Relaxed structures: Ba3Ti2SnO9

One point defect at a time was put into Ba3Ti2SnO9: Sn-on-Ti antisite; Ba-on-Ti antisite. The perfect cell has 30 atoms. Its lattice was held, and the atoms relaxed.

Ba3Ti2SnO9 (Cmm2), relaxed in HSE06:
{"group": "Cmm2", "cell": {"a": 5.666, "b": 17.001, "c": 4.13}, "sites": [["Ba", "2a", 0, 0, 0.9984], ["Ba", "4e", 0, 0.3317, 0.9926], ["O", "2b", 0, 0.5, 0.0078], ["O", "4c", 0.25, 0.25, 0.5144], ["O", "4e", 0, 0.1686, 0.0352], ["O", "8f", 0.2427, 0.0862, 0.5126], ["Sn", "2b", 0, 0.5, 0.5059], ["Ti", "4e", 0, 0.1681, 0.4698]]}

Ba3Ti2SnO9 (Cmm2), relaxed in r2SCAN+D3(BJ)-ATM:
{"group": "Cmm2", "cell": {"a": 5.676, "b": 17.033, "c": 4.116}, "sites": [["Ba", "2a", 0, 0, 0.0002], ["Ba", "4e", 0, 0.3315, 0.995], ["O", "2b", 0, 0.5, 0.0081], ["O", "4c", 0.25, 0.25, 0.5134], ["O", "4e", 0, 0.1685, 0.0304], ["O", "8f", 0.2431, 0.0861, 0.512], ["Sn", "2b", 0, 0.5, 0.5066], ["Ti", "4e", 0, 0.168, 0.473]]}

A neutral Sn-on-Ti antisite in Ba3Ti2SnO9 (Cmm2), 30-atom cell, relaxed in HSE06 (doubtful: the result may have an error that comes from the set-up or the analysis):
30
Lattice="0.0082 -5.6655 -4.1297 0.0082 5.6655 -4.1297 8.5005 -2.8328 0.0168" pbc="T T T"
Ba 0.021 0.001 -8.229
O 4.34 -4.209 -6.212
O 7.137 -4.246 -6.218
Ti 5.74 -2.826 -6.182
O 1.41 -1.456 -6.243
O 4.336 -1.461 -6.212
O 7.127 -1.43 -6.217
Sn 2.863 -0.017 -6.213
O 1.404 1.444 -6.244
Ti 0.029 -2.817 -6.066
Ti 0.048 2.825 -6.067
O 0.025 -2.832 -4.269
O 0.027 2.832 -4.27
O 2.858 -5.669 -4.151
O 5.739 -2.833 -4.207
O 2.857 0.001 -4.155
Ba 5.731 -5.674 -4.121
Ba 2.871 -2.834 -4.138
Ba 0.024 0.003 -4.133
Ba 5.733 0.012 -4.119
Ba 2.881 2.832 -4.121
O 5.743 2.832 -4.1
O 7.158 -4.301 -2.111
O 4.287 -4.248 -2.089
Sn 5.739 -2.833 -2.071
O 1.408 -1.461 -2.112
O 4.292 -1.413 -2.09
O 7.163 -1.369 -2.111
Sn 2.849 0.018 -2.082
O 1.411 1.47 -2.112

A neutral Sn-on-Ti antisite in Ba3Ti2SnO9 (Cmm2), 30-atom cell, relaxed in PBEsol (doubtful: the result may have an error that comes from the set-up or the analysis):
30
Lattice="0.0081 -5.662 -4.0986 0.0081 5.662 -4.0986 8.4953 -2.831 0.0168" pbc="T T T"
Ba 0.022 0 -8.173
O 4.341 -4.205 -6.168
O 7.136 -4.243 -6.171
O 1.405 -1.457 -6.196
O 4.337 -1.46 -6.167
O 7.13 -1.424 -6.17
Sn 2.862 -0.019 -6.168
O 1.402 1.444 -6.195
Ti 5.734 -2.828 -6.147
Ti 0.026 -2.813 -6.035
Ti 0.043 2.817 -6.036
O 0.023 -2.829 -4.207
O 5.739 -2.832 -4.177
O 0.024 2.829 -4.207
O 2.856 -5.663 -4.12
Ba 5.735 -5.668 -4.093
Ba 2.861 -2.832 -4.109
Ba 0.022 0.002 -4.106
O 2.854 0 -4.124
Ba 5.737 0.008 -4.093
Ba 2.868 2.831 -4.096
O 5.745 2.831 -4.06
O 7.156 -4.302 -2.091
O 4.284 -4.243 -2.071
Sn 5.737 -2.831 -2.06
O 1.405 -1.463 -2.095
O 4.291 -1.411 -2.072
O 7.161 -1.365 -2.091
Sn 2.845 0.02 -2.069
O 1.408 1.474 -2.095

A neutral Sn-on-Ti antisite in Ba3Ti2SnO9 (Cmm2), 30-atom cell, relaxed in r2SCAN (doubtful: the result may have an error that comes from the set-up or the analysis):
30
Lattice="0.0082 -5.6876 -4.1323 0.0082 5.6876 -4.1323 8.5333 -2.8438 0.0169" pbc="T T T"
Ba 0.023 0.001 -8.241
O 7.166 -4.263 -6.221
O 4.355 -4.228 -6.216
Ti 5.758 -2.839 -6.193
O 1.418 -1.46 -6.245
O 4.351 -1.463 -6.216
O 7.158 -1.432 -6.22
Sn 2.875 -0.016 -6.218
O 1.413 1.449 -6.245
Ti 0.029 -2.829 -6.077
Ti 0.046 2.834 -6.078
O 0.026 -2.842 -4.259
O 0.028 2.842 -4.259
O 2.871 -5.69 -4.153
O 5.759 -2.844 -4.206
O 2.869 0 -4.157
Ba 5.756 -5.694 -4.127
Ba 2.878 -2.845 -4.144
Ba 0.024 0.002 -4.139
Ba 5.758 0.009 -4.126
Ba 2.886 2.844 -4.127
O 5.763 2.844 -4.102
O 4.304 -4.265 -2.089
O 7.185 -4.314 -2.107
Sn 5.758 -2.844 -2.075
O 1.415 -1.464 -2.111
O 4.309 -1.419 -2.089
O 7.189 -1.376 -2.107
Sn 2.861 0.017 -2.085
O 1.418 1.473 -2.111

A neutral Sn-on-Ti antisite in Ba3Ti2SnO9 (Cmm2), 30-atom cell, relaxed in r2SCAN+D3(BJ)-ATM (doubtful: the result may have an error that comes from the set-up or the analysis):
30
Lattice="0.0081 -5.6763 -4.1156 0.0081 5.6763 -4.1156 8.5164 -2.8381 0.0168" pbc="T T T"
Ba 0.024 0.001 -8.211
O 7.151 -4.255 -6.196
O 4.347 -4.219 -6.191
Ti 5.746 -2.834 -6.172
O 1.415 -1.457 -6.219
O 4.343 -1.46 -6.191
O 7.145 -1.428 -6.195
Sn 2.87 -0.016 -6.193
O 1.411 1.446 -6.219
Ti 0.029 -2.823 -6.058
Ti 0.045 2.828 -6.058
O 0.026 -2.837 -4.234
O 5.747 -2.839 -4.188
O 0.028 2.836 -4.235
O 2.865 -5.678 -4.137
Ba 5.746 -5.682 -4.112
Ba 2.872 -2.839 -4.128
Ba 0.023 0.002 -4.124
O 2.864 0 -4.14
Ba 5.747 0.008 -4.111
Ba 2.878 2.838 -4.113
O 5.751 2.838 -4.084
O 4.296 -4.256 -2.079
O 7.171 -4.306 -2.097
Sn 5.746 -2.838 -2.068
O 1.413 -1.461 -2.101
O 4.3 -1.416 -2.08
O 7.175 -1.374 -2.097
Sn 2.855 0.017 -2.077
O 1.415 1.47 -2.102

A neutral Ba-on-Ti antisite in Ba3Ti2SnO9 (Cmm2), 30-atom cell, relaxed in HSE06 (doubtful: the result may have an error that comes from the set-up or the analysis):
30
Lattice="0.0082 -5.6655 -4.1297 0.0082 5.6655 -4.1297 8.5005 -2.8328 0.0168" pbc="T T T"
Ba 0.098 0.082 -8.131
O 7.214 -1.31 -6.251
O 4.327 -4.246 -6.197
O 7.206 -4.109 -6.183
Ti 5.642 -2.941 -6.198
O 4.304 -1.487 -6.216
O 1.388 -1.31 -6.237
Sn 2.9 -0.052 -6.21
O 6.807 0.052 -6.247
O 1.442 1.522 -6.232
Ti 0.087 -2.719 -5.991
Ba 5.594 -5.823 -4.355
O 5.786 -2.71 -4.379
O 0.109 2.976 -4.324
O 2.774 -5.656 -4.167
O 0.082 -2.715 -4.165
Ba 0.085 0.178 -4.247
Ba 2.985 2.842 -4.154
Ba 2.987 -2.815 -4.098
O 2.788 0.038 -4.138
Ba 5.644 -0.118 -3.938
O 5.775 2.91 -3.902
O 4.122 -4.257 -2.104
Ba 6.163 -3.231 -2.077
O 4.094 -1.401 -2.085
O 1.075 -1.157 -2.148
O 7.284 -1.099 -2.142
Sn 2.758 0.059 -2.084
O 1.485 1.625 -2.085
Ti 0.247 -2.787 -1.978

A neutral Ba-on-Ti antisite in Ba3Ti2SnO9 (Cmm2), 30-atom cell, relaxed in PBEsol (doubtful: the result may have an error that comes from the set-up or the analysis):
30
Lattice="0.0081 -5.662 -4.0986 0.0081 5.662 -4.0986 8.4953 -2.831 0.0168" pbc="T T T"
Ba 0.101 0.092 -8.072
O 4.322 -4.237 -6.155
Ti 5.648 -2.936 -6.155
O 4.314 -1.479 -6.171
O 7.216 -1.353 -6.199
O 1.381 -1.303 -6.189
Sn 2.909 -0.042 -6.166
O 6.782 0.017 -6.193
O 1.45 1.534 -6.181
O 7.198 -4.106 -6.142
Ti 0.087 -2.722 -5.968
Ba 5.599 -5.821 -4.336
O 5.774 -2.696 -4.326
O 0.089 2.977 -4.258
Ba 0.087 0.178 -4.221
O 2.775 -5.642 -4.134
Ba 2.99 -2.81 -4.074
O 0.069 -2.709 -4.119
O 2.786 0.041 -4.11
Ba 2.989 2.843 -4.125
Ba 5.641 -0.123 -3.897
O 5.763 2.928 -3.899
O 4.131 -4.225 -2.085
Ba 6.2 -3.268 -2.065
O 4.102 -1.419 -2.07
O 1.055 -1.142 -2.124
O 7.257 -1.111 -2.121
Sn 2.76 0.053 -2.071
O 1.479 1.629 -2.074
Ti 0.234 -2.782 -1.966

A neutral Ba-on-Ti antisite in Ba3Ti2SnO9 (Cmm2), 30-atom cell, relaxed in r2SCAN (doubtful: the result may have an error that comes from the set-up or the analysis):
30
Lattice="0.0082 -5.6876 -4.1323 0.0082 5.6876 -4.1323 8.5333 -2.8438 0.0169" pbc="T T T"
Ba 0.098 0.09 -8.143
O 4.335 -4.256 -6.206
O 7.232 -4.125 -6.191
Ti 5.66 -2.947 -6.204
O 4.326 -1.481 -6.218
O 1.402 -1.32 -6.242
O 7.244 -1.34 -6.249
Sn 2.913 -0.047 -6.215
O 6.832 0.043 -6.248
O 1.451 1.525 -6.233
Ti 0.087 -2.729 -6.007
Ba 5.621 -5.838 -4.361
O 5.801 -2.721 -4.375
O 0.102 2.988 -4.311
O 2.788 -5.67 -4.169
O 0.078 -2.722 -4.162
Ba 0.085 0.175 -4.248
Ba 2.992 2.859 -4.158
Ba 2.993 -2.821 -4.103
O 2.798 0.039 -4.142
Ba 5.665 -0.117 -3.94
O 5.791 2.932 -3.913
O 4.14 -4.269 -2.101
Ba 6.199 -3.257 -2.079
O 4.114 -1.406 -2.087
O 1.093 -1.17 -2.144
O 7.308 -1.108 -2.141
Sn 2.772 0.059 -2.087
O 1.483 1.622 -2.087
Ti 0.246 -2.8 -1.979

A neutral Ba-on-Ti antisite in Ba3Ti2SnO9 (Cmm2), 30-atom cell, relaxed in r2SCAN+D3(BJ)-ATM (doubtful: the result may have an error that comes from the set-up or the analysis):
30
Lattice="0.0081 -5.6763 -4.1156 0.0081 5.6763 -4.1156 8.5164 -2.8381 0.0168" pbc="T T T"
Ba 0.098 0.094 -8.115
O 4.323 -4.244 -6.182
O 7.216 -4.119 -6.168
Ti 5.65 -2.938 -6.18
O 4.321 -1.474 -6.193
O 1.401 -1.318 -6.217
O 7.231 -1.348 -6.221
Sn 2.908 -0.044 -6.191
O 6.815 0.032 -6.221
O 1.449 1.523 -6.206
Ti 0.086 -2.723 -5.991
O 5.787 -2.715 -4.353
Ba 5.611 -5.824 -4.346
O 0.097 2.984 -4.286
O 2.783 -5.656 -4.151
Ba 0.085 0.173 -4.229
Ba 2.986 -2.813 -4.088
O 0.075 -2.715 -4.141
O 2.792 0.04 -4.126
Ba 2.986 2.856 -4.143
Ba 5.653 -0.116 -3.922
O 5.778 2.931 -3.903
O 4.133 -4.255 -2.091
Ba 6.195 -3.26 -2.071
O 4.11 -1.405 -2.078
O 1.094 -1.17 -2.132
O 7.291 -1.112 -2.131
Sn 2.769 0.059 -2.079
O 1.478 1.617 -2.079
Ti 0.244 -2.795 -1.974
